Relaxed structures: Lu3Al5O12

In Lu3Al5O12, one Lu atom in 12 was replaced by Ti, Y or Hf. All runs used one cell of 80 atoms, in which the atoms and the lattice relaxed.

Lu3Al5O12 (Ia-3d), relaxed in HSE06:
{"group": "Ia-3d", "cell": {"a": 11.907}, "sites": [["Al", "16a", 0, 0, 0], ["Al", "24d", 0, 0.25, 0.375], ["Lu", "24c", 0, 0.25, 0.125], ["O", "96h", 0.0297, 0.0517, 0.6495]]}

Lu3Al5O12 (Ia-3d), relaxed in PBEsol:
{"group": "Ia-3d", "cell": {"a": 11.89}, "sites": [["Al", "16a", 0, 0, 0], ["Al", "24d", 0, 0.25, 0.375], ["Lu", "24c", 0, 0.25, 0.125], ["O", "96h", 0.0293, 0.053, 0.6495]]}

Lu3Al5O12 (Ia-3d), relaxed in r2SCAN:
{"group": "Ia-3d", "cell": {"a": 11.897}, "sites": [["Al", "16a", 0, 0, 0], ["Al", "24d", 0, 0.25, 0.375], ["Lu", "24c", 0, 0.25, 0.125], ["O", "96h", 0.0297, 0.0521, 0.6494]]}

Ti substituting for Lu in Lu3Al5O12 (Ia-3d), 1 in 12, spin-polarized, relaxed in HSE06:
{"group": "F222", "cell": {"a": 11.86, "b": 16.786, "c": 16.838}, "sites": [["Al", "8e", 0.2468, 0, 0], ["Al", "8j", 0.0003, 0.25, 0.75], ["Al", "16k", 0.1232, 0.1238, 0.1248], ["Al", "16k", 0.1249, 0.1876, 0.4376], ["Al", "16k", 0.125, 0.0619, 0.8126], ["Al", "16k", 0.1257, 0.125, 0.6249], ["Lu", "4b", 0, 0, 0.5], ["Lu", "4c", 0.25, 0.25, 0.25], ["Lu", "4d", 0.25, 0.25, 0.75], ["Lu", "16k", 0.1238, 0.1864, 0.9378], ["Lu", "16k", 0.1253, 0.0625, 0.3128], ["O", "16k", 0.0241, 0.1138, 0.4159], ["O", "16k", 0.0251, 0.082, 0.8868], ["O", "16k", 0.0727, 0.2144, 0.0652], ["O", "16k", 0.0735, 0.0651, 0.7145], ["O", "16k", 0.095, 0.1736, 0.2256], ["O", "16k", 0.0952, 0.2258, 0.6735], ["O", "16k", 0.1467, 0.0732, 0.0241], ["O", "16k", 0.1566, 0.0242, 0.5758], ["O", "16k", 0.1773, 0.0358, 0.1853], ["O", "16k", 0.1778, 0.1845, 0.5351], ["O", "16k", 0.225, 0.1361, 0.8342], ["O", "16k", 0.2264, 0.1652, 0.365], ["Ti", "4a", 0, 0, 0]]}

Ti substituting for Lu in Lu3Al5O12 (Ia-3d), 1 in 12, spin-polarized, relaxed in PBEsol:
{"group": "F222", "cell": {"a": 11.847, "b": 16.759, "c": 16.814}, "sites": [["Al", "8e", 0.2471, 0, 0], ["Al", "8j", 0.0004, 0.25, 0.75], ["Al", "16k", 0.1233, 0.1238, 0.1248], ["Al", "16k", 0.1249, 0.0619, 0.8126], ["Al", "16k", 0.1249, 0.1876, 0.4376], ["Al", "16k", 0.1257, 0.125, 0.6249], ["Lu", "4b", 0, 0, 0.5], ["Lu", "4c", 0.25, 0.25, 0.25], ["Lu", "4d", 0.25, 0.25, 0.75], ["Lu", "16k", 0.1237, 0.1862, 0.938], ["Lu", "16k", 0.1252, 0.0625, 0.3128], ["O", "16k", 0.024, 0.1131, 0.4163], ["O", "16k", 0.025, 0.0812, 0.8878], ["O", "16k", 0.0715, 0.2141, 0.0651], ["O", "16k", 0.0723, 0.0649, 0.7143], ["O", "16k", 0.0953, 0.173, 0.2261], ["O", "16k", 0.0956, 0.2264, 0.6729], ["O", "16k", 0.1469, 0.0739, 0.0236], ["O", "16k", 0.156, 0.0236, 0.5764], ["O", "16k", 0.1786, 0.036, 0.1854], ["O", "16k", 0.1791, 0.1846, 0.5352], ["O", "16k", 0.2249, 0.1369, 0.8338], ["O", "16k", 0.2264, 0.1657, 0.3641], ["Ti", "4a", 0, 0, 0]]}

Ti substituting for Lu in Lu3Al5O12 (Ia-3d), 1 in 12, spin-polarized, relaxed in r2SCAN:
{"group": "F222", "cell": {"a": 11.855, "b": 16.773, "c": 16.825}, "sites": [["Al", "8e", 0.2471, 0, 0], ["Al", "8j", 0.0004, 0.25, 0.75], ["Al", "16k", 0.1233, 0.1239, 0.1248], ["Al", "16k", 0.1249, 0.1876, 0.4376], ["Al", "16k", 0.125, 0.0619, 0.8125], ["Al", "16k", 0.1256, 0.125, 0.6249], ["Lu", "4b", 0, 0, 0.5], ["Lu", "4c", 0.25, 0.25, 0.25], ["Lu", "4d", 0.25, 0.25, 0.75], ["Lu", "16k", 0.1238, 0.1864, 0.9379], ["Lu", "16k", 0.1253, 0.0625, 0.3127], ["O", "16k", 0.024, 0.1137, 0.4161], ["O", "16k", 0.025, 0.0818, 0.887], ["O", "16k", 0.0724, 0.2143, 0.0653], ["O", "16k", 0.0731, 0.0651, 0.7145], ["O", "16k", 0.0949, 0.1734, 0.2258], ["O", "16k", 0.0952, 0.226, 0.6733], ["O", "16k", 0.1475, 0.0737, 0.024], ["O", "16k", 0.1564, 0.024, 0.576], ["O", "16k", 0.1777, 0.0358, 0.1852], ["O", "16k", 0.1782, 0.1844, 0.5351], ["O", "16k", 0.2251, 0.1363, 0.834], ["O", "16k", 0.2264, 0.1655, 0.3647], ["Ti", "4a", 0, 0, 0]]}

Y substituting for Lu in Lu3Al5O12 (Ia-3d), 1 in 12, relaxed in HSE06:
{"group": "F222", "cell": {"a": 11.918, "b": 16.845, "c": 16.848}, "sites": [["Al", "8e", 0.2492, 0, 0.5], ["Al", "8j", 0.0001, 0.25, 0.75], ["Al", "16k", 0.1248, 0.125, 0.375], ["Al", "16k", 0.1251, 0.1877, 0.0627], ["Al", "16k", 0.1251, 0.0625, 0.6875], ["Al", "16k", 0.1253, 0.1251, 0.8747], ["Lu", "4b", 0, 0, 0.5], ["Lu", "4c", 0.25, 0.25, 0.25], ["Lu", "4d", 0.25, 0.25, 0.75], ["Lu", "16k", 0.1249, 0.1875, 0.5625], ["Lu", "16k", 0.1252, 0.0626, 0.1877], ["O", "16k", 0.0244, 0.1145, 0.0851], ["O", "16k", 0.0246, 0.0843, 0.6141], ["O", "16k", 0.0732, 0.2145, 0.4349], ["O", "16k", 0.0735, 0.065, 0.7854], ["O", "16k", 0.0953, 0.174, 0.2744], ["O", "16k", 0.0955, 0.2257, 0.826], ["O", "16k", 0.1543, 0.0762, 0.4756], ["O", "16k", 0.1563, 0.0245, 0.9235], ["O", "16k", 0.1765, 0.0355, 0.315], ["O", "16k", 0.1766, 0.1849, 0.9647], ["O", "16k", 0.2253, 0.1362, 0.6658], ["O", "16k", 0.2257, 0.1657, 0.136], ["Y", "4a", 0, 0, 0]]}

Y substituting for Lu in Lu3Al5O12 (Ia-3d), 1 in 12, relaxed in PBEsol:
{"group": "F222", "cell": {"a": 11.903, "b": 16.822, "c": 16.826}, "sites": [["Al", "8e", 0.2491, 0, 0.5], ["Al", "8j", 0.0001, 0.25, 0.75], ["Al", "16k", 0.1248, 0.125, 0.375], ["Al", "16k", 0.1251, 0.0625, 0.6875], ["Al", "16k", 0.1251, 0.1877, 0.0627], ["Al", "16k", 0.1254, 0.1251, 0.8747], ["Lu", "4b", 0, 0, 0.5], ["Lu", "4c", 0.25, 0.25, 0.25], ["Lu", "4d", 0.25, 0.25, 0.75], ["Lu", "16k", 0.1249, 0.1875, 0.5625], ["Lu", "16k", 0.1252, 0.0626, 0.1877], ["O", "16k", 0.0243, 0.1139, 0.0848], ["O", "16k", 0.0246, 0.0839, 0.6133], ["O", "16k", 0.072, 0.2143, 0.4351], ["O", "16k", 0.0723, 0.0648, 0.7856], ["O", "16k", 0.0956, 0.1734, 0.2738], ["O", "16k", 0.0959, 0.2263, 0.8267], ["O", "16k", 0.1538, 0.0768, 0.4762], ["O", "16k", 0.1562, 0.0239, 0.9227], ["O", "16k", 0.1777, 0.0357, 0.3148], ["O", "16k", 0.1778, 0.185, 0.9645], ["O", "16k", 0.2254, 0.137, 0.6662], ["O", "16k", 0.2258, 0.1661, 0.1368], ["Y", "4a", 0, 0, 0]]}

Y substituting for Lu in Lu3Al5O12 (Ia-3d), 1 in 12, relaxed in r2SCAN:
{"group": "F222", "cell": {"a": 11.912, "b": 16.833, "c": 16.838}, "sites": [["Al", "8e", 0.249, 0, 0.5], ["Al", "8j", 0.0001, 0.25, 0.75], ["Al", "16k", 0.1248, 0.125, 0.375], ["Al", "16k", 0.1251, 0.0625, 0.6875], ["Al", "16k", 0.1251, 0.1877, 0.0627], ["Al", "16k", 0.1254, 0.1251, 0.8747], ["Lu", "4b", 0, 0, 0.5], ["Lu", "4c", 0.25, 0.25, 0.25], ["Lu", "4d", 0.25, 0.25, 0.75], ["Lu", "16k", 0.1249, 0.1875, 0.5625], ["Lu", "16k", 0.1252, 0.0627, 0.1878], ["O", "16k", 0.0243, 0.1145, 0.0851], ["O", "16k", 0.0246, 0.0841, 0.6139], ["O", "16k", 0.0728, 0.2145, 0.4348], ["O", "16k", 0.0731, 0.065, 0.7854], ["O", "16k", 0.0952, 0.1738, 0.2742], ["O", "16k", 0.0955, 0.2259, 0.8263], ["O", "16k", 0.1542, 0.0764, 0.4757], ["O", "16k", 0.1568, 0.0243, 0.9231], ["O", "16k", 0.1769, 0.0355, 0.315], ["O", "16k", 0.177, 0.1848, 0.9647], ["O", "16k", 0.2254, 0.1364, 0.666], ["O", "16k", 0.2258, 0.1659, 0.1362], ["Y", "4a", 0, 0, 0]]}

Hf substituting for Lu in Lu3Al5O12 (Ia-3d), 1 in 12, spin-polarized, relaxed in HSE06:
{"group": "F222", "cell": {"a": 11.902, "b": 16.773, "c": 16.856}, "sites": [["Al", "8e", 0.2492, 0, 0.5], ["Al", "8j", 0.0004, 0.25, 0.75], ["Al", "16k", 0.1248, 0.1243, 0.1254], ["Al", "16k", 0.125, 0.1878, 0.4374], ["Al", "16k", 0.1252, 0.062, 0.8123], ["Al", "16k", 0.1253, 0.1255, 0.6248], ["Hf", "4a", 0, 0, 0], ["Lu", "4b", 0, 0, 0.5], ["Lu", "4c", 0.25, 0.25, 0.25], ["Lu", "4d", 0.25, 0.25, 0.75], ["Lu", "16k", 0.1231, 0.1858, 0.9386], ["Lu", "16k", 0.1248, 0.0625, 0.3127], ["O", "16k", 0.0244, 0.0811, 0.8863], ["O", "16k", 0.0245, 0.1141, 0.4157], ["O", "16k", 0.0729, 0.214, 0.0658], ["O", "16k", 0.0736, 0.0652, 0.7145], ["O", "16k", 0.0949, 0.1737, 0.2256], ["O", "16k", 0.0953, 0.2259, 0.6738], ["O", "16k", 0.1532, 0.0741, 0.0251], ["O", "16k", 0.1545, 0.0245, 0.576], ["O", "16k", 0.1768, 0.185, 0.535], ["O", "16k", 0.1777, 0.0358, 0.1853], ["O", "16k", 0.2249, 0.1359, 0.8347], ["O", "16k", 0.2258, 0.1657, 0.3642]]}

Hf substituting for Lu in Lu3Al5O12 (Ia-3d), 1 in 12, spin-polarized, relaxed in PBEsol:
{"group": "F222", "cell": {"a": 11.882, "b": 16.753, "c": 16.826}, "sites": [["Al", "8e", 0.2491, 0, 0.5], ["Al", "8j", 0.0005, 0.25, 0.75], ["Al", "16k", 0.1248, 0.1244, 0.1255], ["Al", "16k", 0.125, 0.1877, 0.4373], ["Al", "16k", 0.1251, 0.0619, 0.8124], ["Al", "16k", 0.1255, 0.1255, 0.6248], ["Hf", "4a", 0, 0, 0], ["Lu", "4b", 0, 0, 0.5], ["Lu", "4c", 0.25, 0.25, 0.25], ["Lu", "4d", 0.25, 0.25, 0.75], ["Lu", "16k", 0.1229, 0.1861, 0.9386], ["Lu", "16k", 0.1247, 0.0625, 0.3127], ["O", "16k", 0.0243, 0.1133, 0.4161], ["O", "16k", 0.0243, 0.0802, 0.8876], ["O", "16k", 0.0719, 0.2139, 0.0659], ["O", "16k", 0.0724, 0.0651, 0.7143], ["O", "16k", 0.0951, 0.173, 0.2261], ["O", "16k", 0.0956, 0.2264, 0.6731], ["O", "16k", 0.1522, 0.0744, 0.0246], ["O", "16k", 0.1543, 0.0239, 0.5767], ["O", "16k", 0.1782, 0.1849, 0.535], ["O", "16k", 0.1789, 0.036, 0.1854], ["O", "16k", 0.2248, 0.1367, 0.8342], ["O", "16k", 0.2259, 0.1661, 0.3634]]}

Hf substituting for Lu in Lu3Al5O12 (Ia-3d), 1 in 12, spin-polarized, relaxed in r2SCAN:
{"group": "F222", "cell": {"a": 11.895, "b": 16.76, "c": 16.844}, "sites": [["Al", "8e", 0.249, 0, 0.5], ["Al", "8j", 0.0005, 0.25, 0.75], ["Al", "16k", 0.1248, 0.1244, 0.1255], ["Al", "16k", 0.1251, 0.1878, 0.4374], ["Al", "16k", 0.1252, 0.062, 0.8122], ["Al", "16k", 0.1253, 0.1256, 0.6248], ["Hf", "4a", 0, 0, 0], ["Lu", "4b", 0, 0, 0.5], ["Lu", "4c", 0.25, 0.25, 0.25], ["Lu", "4d", 0.25, 0.25, 0.75], ["Lu", "16k", 0.1231, 0.1859, 0.9385], ["Lu", "16k", 0.1248, 0.0625, 0.3127], ["O", "16k", 0.0243, 0.0809, 0.8864], ["O", "16k", 0.0244, 0.114, 0.4159], ["O", "16k", 0.0726, 0.214, 0.0659], ["O", "16k", 0.0732, 0.0653, 0.7145], ["O", "16k", 0.0949, 0.1734, 0.2258], ["O", "16k", 0.0952, 0.2261, 0.6735], ["O", "16k", 0.1533, 0.0742, 0.025], ["O", "16k", 0.1545, 0.0243, 0.5763], ["O", "16k", 0.1772, 0.1849, 0.535], ["O", "16k", 0.1781, 0.0357, 0.1853], ["O", "16k", 0.225, 0.1361, 0.8344], ["O", "16k", 0.2259, 0.166, 0.364]]}
